Relaxed structures: SiS2

In SiS2, one Si atom in 12 was replaced by V, Ga or Sb. All runs used one cell of 36 atoms, in which the atoms and the lattice relaxed.

V substituting for Si in SiS2 (Ibam), 1 in 12, spin-polarized, relaxed in r2SCAN+D3(BJ):
36
Lattice="2.7176 -4.8537 8.2849 2.7176 -4.8537 -8.2849 10.8711 0.0004 0" pbc="T T T"
Si 2.718 -4.854 -6.904
Si 8.153 -4.854 -6.916
S 12.398 -6.027 -5.576
S 3.909 -3.681 -5.576
S 6.99 -5.986 -5.534
S 9.316 -3.721 -5.534
Si 8.153 -4.854 -4.153
V 2.718 -4.854 -4.133
S 9.315 -5.988 -2.773
S 6.992 -3.719 -2.773
S 3.911 -6.024 -2.687
S 12.395 -3.683 -2.687
Si 2.718 -4.854 -1.361
Si 8.153 -4.854 -1.39
S 9.713 -8.568 -0.01
S 15.147 -8.565 0.001
S 6.995 -5.991 -0.012
S 12.431 -5.997 0.021
S 3.876 -3.71 0.021
S 9.312 -3.716 -0.012
S 1.159 -1.143 0.001
S 6.593 -1.139 -0.01
Si 2.718 -4.854 1.394
Si 8.153 -4.854 1.368
S 3.877 -5.991 2.774
S 9.313 -5.989 2.752
S 6.994 -3.718 2.752
S 12.43 -3.716 2.774
Si 8.153 -4.854 4.132
Si 2.718 -4.854 4.153
S 6.995 -5.99 5.514
S 12.429 -5.99 5.53
S 3.878 -3.717 5.53
S 9.312 -3.717 5.514
Si 2.718 -4.854 6.912
Si 8.153 -4.854 6.895

V substituting for Si in SiS2 (Ibam), 1 in 12, spin-polarized, relaxed in rVV10:
36
Lattice="2.7096 -4.8186 8.3959 2.7096 -4.8186 -8.3959 10.8387 0.0001 0" pbc="T T T"
Si 2.71 -4.819 -6.993
Si 8.129 -4.819 -7.006
S 6.95 -5.959 -5.605
S 12.341 -6 -5.646
S 9.308 -3.678 -5.605
S 3.917 -3.637 -5.646
V 2.71 -4.819 -4.191
Si 8.129 -4.819 -4.206
S 9.308 -5.959 -2.807
S 6.95 -3.678 -2.807
S 3.917 -5.999 -2.734
S 12.341 -3.638 -2.734
Si 2.71 -4.819 -1.389
Si 8.129 -4.819 -1.405
S 9.665 -8.49 -0.007
S 15.086 -8.483 0.002
S 6.957 -5.966 -0.009
S 12.375 -5.972 0.015
S 3.883 -3.665 0.015
S 9.301 -3.671 -0.009
S 1.172 -1.154 0.002
S 6.593 -1.147 -0.007
Si 2.71 -4.819 1.406
Si 8.129 -4.819 1.389
S 3.883 -5.965 2.806
S 9.303 -5.963 2.792
S 6.955 -3.674 2.792
S 12.375 -3.672 2.806
Si 2.71 -4.819 4.205
Si 8.129 -4.819 4.191
S 6.956 -5.965 5.592
S 12.374 -5.963 5.602
S 3.884 -3.674 5.602
S 9.302 -3.672 5.592
Si 2.71 -4.819 7.005
Si 8.129 -4.819 6.991

Ga substituting for Si in SiS2 (Ibam), 1 in 12, relaxed in r2SCAN+D3(BJ):
36
Lattice="2.6797 -4.8916 8.3259 2.6797 -4.8916 -8.3259 10.7087 -0.0069 0" pbc="T T T"
Si 8.034 -4.895 -6.969
Si 2.68 -4.892 -6.943
S 12.177 -6.06 -5.67
S 3.891 -3.73 -5.67
S 6.882 -6.032 -5.578
S 9.186 -3.758 -5.578
Si 8.034 -4.895 -4.191
Ga 2.68 -4.892 -4.136
S 9.208 -6.01 -2.805
S 6.86 -3.781 -2.805
S 3.876 -6.067 -2.602
S 12.192 -3.723 -2.602
Si 8.034 -4.895 -1.411
Si 2.68 -4.892 -1.329
S 9.537 -8.674 -0.029
S 14.923 -8.637 -0.024
S 6.892 -6.043 -0.029
S 9.176 -3.747 -0.029
S 1.145 -1.154 -0.024
S 6.531 -1.116 -0.029
S 12.219 -6.027 0.084
S 3.849 -3.763 0.084
Si 2.68 -4.892 1.444
Si 8.034 -4.895 1.36
S 9.219 -5.998 2.748
S 6.849 -3.792 2.748
S 3.82 -6.054 2.822
S 12.248 -3.736 2.822
Si 8.034 -4.895 4.135
Si 2.68 -4.892 4.191
S 6.901 -6.055 5.522
S 9.167 -3.735 5.522
S 12.204 -6.013 5.561
S 3.864 -3.777 5.561
Si 2.68 -4.892 6.944
Si 8.034 -4.895 6.906

Ga substituting for Si in SiS2 (Ibam), 1 in 12, relaxed in rVV10:
36
Lattice="2.6852 -4.8329 8.4494 2.6852 -4.8329 -8.4494 10.7277 -0.0086 0" pbc="T T T"
Si 8.049 -4.837 -7.076
Si 2.685 -4.833 -7.046
S 12.182 -6.012 -5.761
S 3.917 -3.662 -5.761
S 6.882 -5.982 -5.665
S 9.216 -3.692 -5.665
Si 8.049 -4.837 -4.257
Ga 2.685 -4.833 -4.194
S 9.243 -5.954 -2.85
S 6.855 -3.721 -2.85
S 3.899 -6.02 -2.627
S 12.2 -3.655 -2.627
Si 8.049 -4.837 -1.435
Si 2.685 -4.833 -1.341
S 9.538 -8.555 -0.033
S 14.938 -8.513 -0.025
S 6.892 -5.994 -0.033
S 9.206 -3.681 -0.033
S 1.16 -1.162 -0.025
S 6.56 -1.12 -0.033
S 12.225 -5.975 0.093
S 3.873 -3.7 0.093
Si 8.049 -4.837 1.377
Si 2.685 -4.833 1.472
S 9.255 -5.942 2.786
S 6.843 -3.733 2.786
S 3.84 -6.005 2.869
S 12.258 -3.67 2.869
Si 8.049 -4.837 4.193
Si 2.685 -4.833 4.256
S 6.902 -6.007 5.601
S 12.209 -5.959 5.646
S 3.889 -3.715 5.646
S 9.196 -3.668 5.601
Si 2.685 -4.833 7.048
Si 8.049 -4.837 7.004

Sb substituting for Si in SiS2 (Ibam), 1 in 12, spin-polarized, relaxed in r2SCAN+D3(BJ):
36
Lattice="2.8058 -5.1402 8.5367 2.5733 -4.8016 -8.2741 10.7326 -0.0155 0.1413" pbc="T T T"
Si 2.646 -4.783 -6.914
Si 7.841 -4.827 -6.935
S 6.728 -5.991 -5.515
S 9.039 -3.738 -5.536
S 12.468 -6.009 -5.277
Si 7.913 -4.875 -4.126
Sb 3.356 -4.908 -3.959
S 9.092 -5.999 -2.748
S 6.761 -3.765 -2.702
S 12.529 -3.823 -2.312
S 3.891 -6.457 -2.031
Si 7.949 -4.897 -1.315
Si 13.449 -5.059 -0.842
S 6.376 -1.162 -0.088
S 1.159 -1.202 -0.022
S 6.871 -6.064 0.107
S 9.112 -3.74 0.051
S 9.507 -8.79 0.234
S 14.847 -8.968 0.428
S 3.819 -3.854 0.41
S 12.131 -6.06 0.497
Si 8.041 -4.914 1.479
Si 13.375 -5.021 1.88
S 6.637 -8.489 2.633
S 9.252 -6.035 2.836
S 6.925 -3.8 2.923
S 3.81 -6.255 3.01
S 12.29 -3.914 3.334
Si 8.094 -4.97 4.279
Si 13.461 -5.162 4.598
S 6.958 -6.186 5.619
S 9.226 -3.893 5.734
S 3.905 -4.047 5.838
S 12.338 -6.381 5.934
Si 8.074 -5.095 7.077
Si 13.486 -5.25 7.322

Sb substituting for Si in SiS2 (Ibam), 1 in 12, spin-polarized, relaxed in rVV10:
36
Lattice="2.8423 -5.107 8.6824 2.5036 -4.7647 -8.3778 10.6624 -0.0164 0.2122" pbc="T T T"
Si 7.751 -4.793 -7.017
Si 2.564 -4.748 -6.969
S 6.637 -5.973 -5.57
S 8.975 -3.701 -5.601
S 12.29 -5.976 -5.248
Si 7.844 -4.849 -4.166
Sb 3.318 -4.89 -3.974
S 9.038 -5.985 -2.772
S 6.684 -3.728 -2.716
S 12.395 -3.781 -2.217
S 3.874 -6.44 -1.974
Si 7.887 -4.876 -1.312
Si 13.342 -5.011 -0.73
S 6.358 -1.175 -0.097
S 1.151 -1.224 0.006
S 6.806 -6.045 0.144
S 9.077 -3.707 0.061
S 9.432 -8.71 0.286
S 3.801 -3.784 0.461
S 14.724 -8.883 0.564
S 12.026 -6.022 0.645
Si 8.003 -4.881 1.524
Si 13.296 -4.969 2.031
S 6.628 -8.409 2.712
S 9.239 -6.006 2.897
S 6.885 -3.751 2.992
S 3.83 -6.219 3.092
S 12.215 -3.858 3.522
Si 8.076 -4.929 4.364
Si 13.412 -5.125 4.786
S 6.938 -6.162 5.727
S 9.226 -3.842 5.835
S 3.948 -4.011 5.973
S 12.279 -6.36 6.138
Si 8.071 -5.06 7.203
Si 13.442 -5.223 7.547
